Relaxed structures: GaAlP2

Biaxial strain was applied to GaAlP2 in the (001) plane. Positive strain is tensile. The atoms and the rest of the lattice relaxed, so that the only stress is the imposed one.

GaAlP2 (P-4m2), relaxed in r2SCAN (VASP):
{"group": "P-4m2", "cell": {"a": 3.864, "c": 5.458}, "sites": [["Al", "1c", 0.5, 0.5, 0.5], ["Ga", "1a", 0, 0, 0], ["P", "2g", 0, 0.5, 0.2505]]}

GaAlP2 (P-4m2), relaxed in TPSS (VASP):
{"group": "P-4m2", "cell": {"a": 3.882, "c": 5.483}, "sites": [["Al", "1c", 0.5, 0.5, 0.5], ["Ga", "1a", 0, 0, 0], ["P", "2g", 0, 0.5, 0.251]]}

GaAlP2 (P-4m2), -0.5% biaxial strain in the (001) plane, relaxed in r2SCAN (VASP):
{"group": "P-4m2", "cell": {"a": 3.845, "c": 5.483}, "sites": [["Al", "1c", 0.5, 0.5, 0.5], ["Ga", "1a", 0, 0, 0], ["P", "2g", 0, 0.5, 0.2503]]}

GaAlP2 (P-4m2), -0.5% biaxial strain in the (001) plane, relaxed in PBEsol (VASP):
{"group": "P-4m2", "cell": {"a": 3.839, "c": 5.478}, "sites": [["Al", "1c", 0.5, 0.5, 0.5], ["Ga", "1a", 0, 0, 0], ["P", "2g", 0, 0.5, 0.2494]]}

GaAlP2 (P-4m2), -0.5% biaxial strain in the (001) plane, relaxed in TPSS (VASP):
{"group": "P-4m2", "cell": {"a": 3.863, "c": 5.505}, "sites": [["Al", "1c", 0.5, 0.5, 0.5], ["Ga", "1a", 0, 0, 0], ["P", "2g", 0, 0.5, 0.2509]]}

GaAlP2 (P-4m2), +0.5% biaxial strain in the (001) plane, relaxed in r2SCAN (VASP):
{"group": "P-4m2", "cell": {"a": 3.883, "c": 5.433}, "sites": [["Al", "1c", 0.5, 0.5, 0.5], ["Ga", "1a", 0, 0, 0], ["P", "2g", 0, 0.5, 0.2506]]}

GaAlP2 (P-4m2), +0.5% biaxial strain in the (001) plane, relaxed in PBEsol (VASP):
{"group": "P-4m2", "cell": {"a": 3.878, "c": 5.425}, "sites": [["Al", "1c", 0.5, 0.5, 0.5], ["Ga", "1a", 0, 0, 0], ["P", "2g", 0, 0.5, 0.2497]]}

GaAlP2 (P-4m2), +0.5% biaxial strain in the (001) plane, relaxed in TPSS (VASP):
{"group": "P-4m2", "cell": {"a": 3.901, "c": 5.458}, "sites": [["Al", "1c", 0.5, 0.5, 0.5], ["Ga", "1a", 0, 0, 0], ["P", "2g", 0, 0.5, 0.2511]]}

GaAlP2 (P-4m2), +1% biaxial strain in the (001) plane, relaxed in r2SCAN (VASP):
{"group": "P-4m2", "cell": {"a": 3.903, "c": 5.408}, "sites": [["Al", "1c", 0.5, 0.5, 0.5], ["Ga", "1a", 0, 0, 0], ["P", "2g", 0, 0.5, 0.2508]]}

GaAlP2 (P-4m2), +1% biaxial strain in the (001) plane, relaxed in PBEsol (VASP):
{"group": "P-4m2", "cell": {"a": 3.897, "c": 5.399}, "sites": [["Al", "1c", 0.5, 0.5, 0.5], ["Ga", "1a", 0, 0, 0], ["P", "2g", 0, 0.5, 0.2499]]}

GaAlP2 (P-4m2), +1% biaxial strain in the (001) plane, relaxed in TPSS (VASP):
{"group": "P-4m2", "cell": {"a": 3.921, "c": 5.432}, "sites": [["Al", "1c", 0.5, 0.5, 0.5], ["Ga", "1a", 0, 0, 0], ["P", "2g", 0, 0.5, 0.2513]]}

GaAlP2 (P-4m2), +1% biaxial strain in the (001) plane, other dimensions held, relaxed in r2SCAN (VASP):
{"group": "P-4m2", "cell": {"a": 3.903, "c": 5.458}, "sites": [["Al", "1c", 0.5, 0.5, 0.5], ["Ga", "1a", 0, 0, 0], ["P", "2g", 0, 0.5, 0.2507]]}

GaAlP2 (P-4m2), +1% biaxial strain in the (001) plane, other dimensions held, relaxed in PBEsol (VASP):
{"group": "P-4m2", "cell": {"a": 3.897, "c": 5.452}, "sites": [["Al", "1c", 0.5, 0.5, 0.5], ["Ga", "1a", 0, 0, 0], ["P", "2g", 0, 0.5, 0.2498]]}

GaAlP2 (P-4m2), +1% biaxial strain in the (001) plane, other dimensions held, relaxed in TPSS (VASP):
{"group": "P-4m2", "cell": {"a": 3.921, "c": 5.483}, "sites": [["Al", "1c", 0.5, 0.5, 0.5], ["Ga", "1a", 0, 0, 0], ["P", "2g", 0, 0.5, 0.2513]]}
